Relaxed structures: LaKO2

In LaKO2 at 1.5 GPa, every La atom was replaced by Sc or Y. Each began in the structure of LaKO2, and the atoms and the lattice relaxed at 1.5 GPa within its symmetry.

LaKO2 (P63/mmc), at 1.5 GPa, relaxed in r2SCAN (VASP):
{"group": "P6_3/mmc", "cell": {"a": 3.738, "c": 14.363}, "sites": [["K", "2c", "1/3", "2/3", 0.25], ["La", "2a", 0, 0, 0], ["O", "4f", "1/3", "2/3", 0.08]]}

LaKO2 (P63/mmc), at 1.5 GPa, relaxed in PBEsol (ABINIT):
{"group": "P6_3/mmc", "cell": {"a": 3.727, "c": 14.234}, "sites": [["K", "2c", "1/3", "2/3", 0.25], ["La", "2a", 0, 0, 0], ["O", "4f", "1/3", "2/3", 0.0797]]}

LaKO2 (P63/mmc), at 1.5 GPa, relaxed in PBE (Quantum ESPRESSO):
{"group": "P6_3/mmc", "cell": {"a": 3.759, "c": 14.383}, "sites": [["K", "2c", "1/3", "2/3", 0.25], ["La", "2a", 0, 0, 0], ["O", "4f", "1/3", "2/3", 0.0799]]}

LaKO2 (P63/mmc), at 1.5 GPa, relaxed in SCAN (VASP):
{"group": "P6_3/mmc", "cell": {"a": 3.729, "c": 14.32}, "sites": [["K", "2c", "1/3", "2/3", 0.25], ["La", "2a", 0, 0, 0], ["O", "4f", "1/3", "2/3", 0.0798]]}

ScKO2 (P63/mmc), at 1.5 GPa, relaxed in r2SCAN (VASP):
{"group": "P6_3/mmc", "cell": {"a": 3.228, "c": 13.768}, "sites": [["K", "2c", "1/3", "2/3", 0.25], ["O", "4f", "1/3", "2/3", 0.077], ["Sc", "2a", 0, 0, 0]]}

ScKO2 (P63/mmc), at 1.5 GPa, relaxed in PBEsol (ABINIT):
{"group": "P6_3/mmc", "cell": {"a": 3.213, "c": 13.659}, "sites": [["K", "2c", "1/3", "2/3", 0.25], ["O", "4f", "1/3", "2/3", 0.0769], ["Sc", "2a", 0, 0, 0]]}

ScKO2 (P63/mmc), at 1.5 GPa, relaxed in PBE (Quantum ESPRESSO):
{"group": "P6_3/mmc", "cell": {"a": 3.246, "c": 13.786}, "sites": [["K", "2c", "1/3", "2/3", 0.25], ["O", "4f", "1/3", "2/3", 0.0769], ["Sc", "2a", 0, 0, 0]]}

ScKO2 (P63/mmc), at 1.5 GPa, relaxed in SCAN (VASP):
{"group": "P6_3/mmc", "cell": {"a": 3.22, "c": 13.746}, "sites": [["K", "2c", "1/3", "2/3", 0.25], ["O", "4f", "1/3", "2/3", 0.0769], ["Sc", "2a", 0, 0, 0]]}

YKO2 (P63/mmc), at 1.5 GPa, relaxed in r2SCAN (VASP):
{"group": "P6_3/mmc", "cell": {"a": 3.473, "c": 14.109}, "sites": [["K", "2c", "1/3", "2/3", 0.25], ["O", "4f", "1/3", "2/3", 0.0788], ["Y", "2a", 0, 0, 0]]}

YKO2 (P63/mmc), at 1.5 GPa, relaxed in PBEsol (ABINIT):
{"group": "P6_3/mmc", "cell": {"a": 3.457, "c": 13.993}, "sites": [["K", "2c", "1/3", "2/3", 0.25], ["O", "4f", "1/3", "2/3", 0.0787], ["Y", "2a", 0, 0, 0]]}

YKO2 (P63/mmc), at 1.5 GPa, relaxed in PBE (Quantum ESPRESSO):
{"group": "P6_3/mmc", "cell": {"a": 3.493, "c": 14.136}, "sites": [["K", "2c", "1/3", "2/3", 0.25], ["O", "4f", "1/3", "2/3", 0.0789], ["Y", "2a", 0, 0, 0]]}

YKO2 (P63/mmc), at 1.5 GPa, relaxed in SCAN (VASP):
{"group": "P6_3/mmc", "cell": {"a": 3.47, "c": 14.071}, "sites": [["K", "2c", "1/3", "2/3", 0.25], ["O", "4f", "1/3", "2/3", 0.0787], ["Y", "2a", 0, 0, 0]]}
